Relaxed structures: Cd3Cu3P4

Hydrostatic pressure was applied to Cd3Cu3P4. The atoms and the lattice relaxed at each pressure.

Cd3Cu3P4 (P-42m), at 2 GPa, relaxed in PBE (VASP):
{"group": "P-42m", "cell": {"a": 5.811, "c": 5.708}, "sites": [["Cd", "1d", 0.5, 0.5, 0], ["Cd", "2e", 0, 0.5, 0], ["Cu", "1c", 0, 0, 0.5], ["Cu", "2f", 0, 0.5, 0.5], ["P", "4n", 0.2487, 0.2487, 0.6992]]}

Cd3Cu3P4 (P-42m), at 4 GPa, relaxed in PBE (VASP):
{"group": "P-42m", "cell": {"a": 5.77, "c": 5.656}, "sites": [["Cd", "1d", 0.5, 0.5, 0], ["Cd", "2e", 0, 0.5, 0], ["Cu", "1c", 0, 0, 0.5], ["Cu", "2f", 0, 0.5, 0.5], ["P", "4n", 0.2493, 0.2493, 0.6993]]}

Cd3Cu3P4 (P-42m), at 6 GPa, relaxed in PBE (VASP):
{"group": "P-42m", "cell": {"a": 5.732, "c": 5.609}, "sites": [["Cd", "1d", 0.5, 0.5, 0], ["Cd", "2e", 0, 0.5, 0], ["Cu", "1c", 0, 0, 0.5], ["Cu", "2f", 0, 0.5, 0.5], ["P", "4n", 0.2498, 0.2498, 0.6993]]}

Cd3Cu3P4 (P-42m), at 8 GPa, relaxed in PBE (VASP):
{"group": "P-42m", "cell": {"a": 5.697, "c": 5.57}, "sites": [["Cd", "1d", 0.5, 0.5, 0], ["Cd", "2e", 0, 0.5, 0], ["Cu", "1c", 0, 0, 0.5], ["Cu", "2f", 0, 0.5, 0.5], ["P", "4n", 0.2503, 0.2503, 0.6993]]}
